Relaxed structures: AlN

In AlN, one Al atom in 27 was replaced by Si or Pb. All runs used one cell of 54 atoms, in which the atoms and the lattice relaxed.

Si substituting for Al in AlN (Fm-3m), 1 in 27, spin-polarized, relaxed in r2SCAN (VASP):
{"group": "Fm-3m", "cell": {"a": 12.13}, "sites": [["Al", "24e", 0, 0, 0.3341], ["Al", "32f", 0.1667, 0.1667, 0.3333], ["Al", "48h", 0, 0.167, 0.167], ["N", "4b", 0, 0, 0.5], ["N", "24e", 0, 0, 0.1679], ["N", "32f", 0.1667, 0.1667, 0.1667], ["N", "48i", 0, 0.1667, 0.3333], ["Si", "4a", 0, 0, 0]]}

Si substituting for Al in AlN (Fm-3m), 1 in 27, spin-polarized, relaxed in PBEsol (Quantum ESPRESSO):
{"group": "Fm-3m", "cell": {"a": 12.171}, "sites": [["Al", "24e", 0, 0, 0.3341], ["Al", "32f", 0.1668, 0.1668, 0.3332], ["Al", "48h", 0, 0.1669, 0.1669], ["N", "4b", 0, 0, 0.5], ["N", "24e", 0, 0, 0.1651], ["N", "32f", 0.1666, 0.1666, 0.1666], ["N", "48i", 0, 0.1667, 0.3333], ["Si", "4a", 0, 0, 0]]}
